In2Ga2N3As (Cm)

The starting structure is that of GaN (P6_3mc), with 1/2 of the Ga replaced by In and 1/4 of the N replaced by As in one ordered arrangement.

Structure relaxed by PBE in the program VASP. Relaxed separately: the machine-learned potential PET-OMAD-S.

Computing times, on virtual CPUs of a shared server
Method | k-points | One run
PBE (VASP) | 11×11×6 | 2.4 min on 12 CPUs
PET-OMAD-S | n/a | under 1 s on 1 CPU
One run is the wall time to compute the 8-atom cell from scratch, at fixed geometry with those k-points, plus any analysis of its bands, orbitals and charges, which differs between methods.

The density of states is a broadened average over interpolated bands, and can be 20% or more from the value at the Fermi level itself.

Property | PBE | PET-OMAD-S
Formation energy (eV/atom) | 0.031 | −0.073
Volume per atom (Å³) | 16.61 | 15.88
Bulk modulus (GPa) | n/a | 102
Density of states at E_F (states/eV per atom) | 0.12 | n/a

It has no band gap in PBE. Local-orbital LDA in the program CP2K disagrees on the formation energy, giving −0.197 eV/atom.

At 0 K, PET-OMAD-S finds no imaginary vibration in a supercell of 64 atoms. In PBE it is unstable against its elements.

The crystal is monoclinic, Cm (No. 8), with a = 13.593 Å, b = 3.467 Å, c = 6.337 Å, β = 117.2°. Its sites are N 2a (0.8273, 0, 0.512), 2a (0.5506, 0, 0.873), 2a (0.3015, 0, 0.947); Ga 2a (0.2784, 0, 0.607), 2a (0.9933, 0, 0.690); As 2a (0.0793, 0, 0.434); In 2a (0.4793, 0, 0.116), 2a (0.7404, 0, 0.071).